Relaxed structures: AgCu

Films of AgCu with (001) faces were cut to different thicknesses. Each has the bulk's composition, and bare surfaces. The in-plane lattice was held at the bulk's, and all atoms relaxed.

AgCu (C2/m), relaxed in r2SCAN (VASP):
{"group": "C2/m", "cell": {"a": 9.488, "b": 2.814, "c": 4.568, "beta": 108.79}, "sites": [["Ag", "4i", 0.112, 0.5, 0.8351], ["Cu", "4i", 0.1419, 0, 0.3559]]}

AgCu (C2/m), relaxed in PBEsol (VASP):
{"group": "C2/m", "cell": {"a": 9.389, "b": 2.784, "c": 4.532, "beta": 108.45}, "sites": [["Ag", "4i", 0.1129, 0.5, 0.8371], ["Cu", "4i", 0.1407, 0, 0.3565]]}

The (001) surface of AgCu (C2/m), 4.3 Å film, relaxed in r2SCAN (VASP):
4
Lattice="4.9486 0.0002 0 -0.7998 2.6972 0 0 0 15.8983" pbc="T T F"
Ag 0.835 1.715 6.585
Cu 3.312 2.449 7.292
Cu 2.226 0.66 8.606
Ag -0.246 1.394 9.313

The (001) surface of AgCu (C2/m), 4.3 Å film, relaxed in PBEsol (VASP):
4
Lattice="4.8966 0 0 -0.7915 2.6692 0 0 0 15.8983" pbc="T T F"
Ag 0.837 1.7 6.599
Cu 3.282 2.425 7.281
Cu 2.198 0.652 8.618
Ag -0.254 1.377 9.299

The (001) surface of AgCu (C2/m), 8.6 Å film, relaxed in r2SCAN (VASP):
8
Lattice="4.9486 0.0002 0 -0.7998 2.6972 0 0 0 20.1976" pbc="T T F"
Ag 0.833 1.714 6.583
Cu 3.328 2.454 7.269
Cu 2.218 0.658 8.565
Ag -0.257 1.391 9.383
Ag 2.235 2.13 10.815
Cu 0.56 0.166 11.633
Cu 3.598 1.067 12.929
Ag 1.145 1.807 13.614

The (001) surface of AgCu (C2/m), 8.6 Å film, relaxed in PBEsol (VASP):
8
Lattice="4.8966 0 0 -0.7915 2.6692 0 0 0 20.1976" pbc="T T F"
Ag 0.844 1.702 6.601
Cu 3.311 2.434 7.288
Cu 2.187 0.648 8.581
Ag -0.26 1.375 9.389
Ag 2.217 2.109 10.809
Cu 0.562 0.167 11.616
Cu 3.543 1.051 12.91
Ag 1.113 1.782 13.597

The (001) surface of AgCu (C2/m), 12.9 Å film, relaxed in r2SCAN (VASP):
12
Lattice="4.9486 0.0002 0 -0.7998 2.6972 0 0 0 24.4969" pbc="T T F"
Ag 0.819 1.71 6.59
Cu 3.317 2.451 7.286
Cu 2.203 0.653 8.567
Ag -0.271 1.387 9.386
Ag 2.227 2.128 10.81
Cu 0.59 0.175 11.626
Cu 3.577 1.061 12.871
Ag 1.14 1.805 13.686
Ag 3.638 2.546 15.111
Cu 1.964 0.582 15.93
Cu 0.05 1.482 17.211
Ag 2.548 2.223 17.906

The (001) surface of AgCu (C2/m), 12.9 Å film, relaxed in PBEsol (VASP):
12
Lattice="4.8966 0 0 -0.7915 2.6692 0 0 0 24.4969" pbc="T T F"
Ag 0.845 1.703 6.615
Cu 3.312 2.434 7.301
Cu 2.191 0.65 8.591
Ag -0.257 1.376 9.397
Ag 2.22 2.11 10.815
Cu 0.594 0.176 11.622
Cu 3.529 1.046 12.875
Ag 1.111 1.781 13.682
Ag 3.589 2.516 15.1
Cu 1.932 0.573 15.906
Cu 0.02 1.458 17.196
Ag 2.486 2.189 17.882

The (001) surface of AgCu (C2/m), 17.2 Å film, relaxed in r2SCAN (VASP):
16
Lattice="4.9486 0.0002 0 -0.7998 2.6972 0 0 0 28.7962" pbc="T T F"
Ag 0.822 1.711 6.546
Cu 3.318 2.451 7.244
Cu 2.202 0.653 8.526
Ag -0.272 1.386 9.357
Ag 2.22 2.125 10.78
Cu 0.579 0.172 11.606
Cu 3.566 1.057 12.86
Ag 1.125 1.801 13.679
Ag 3.631 2.544 15.117
Cu 1.99 0.59 15.936
Cu 0.028 1.476 17.19
Ag 2.536 2.219 18.016
Ag 0.879 0.261 19.439
Cu 3.354 0.995 20.27
Cu 1.438 1.894 21.552
Ag 3.934 2.634 22.25

The (001) surface of AgCu (C2/m), 17.2 Å film, relaxed in PBEsol (VASP):
16
Lattice="4.8966 0 0 -0.7915 2.6692 0 0 0 28.7962" pbc="T T F"
Ag 0.846 1.703 6.607
Cu 3.313 2.434 7.298
Cu 2.189 0.649 8.584
Ag -0.258 1.375 9.4
Ag 2.217 2.109 10.81
Cu 0.593 0.176 11.628
Cu 3.527 1.046 12.875
Ag 1.111 1.781 13.691
Ag 3.595 2.518 15.105
Cu 1.971 0.584 15.921
Cu 0.007 1.454 17.168
Ag 2.489 2.19 17.986
Ag 0.859 0.255 19.396
Cu 3.309 0.981 20.212
Cu 1.393 1.865 21.499
Ag 3.859 2.596 22.189
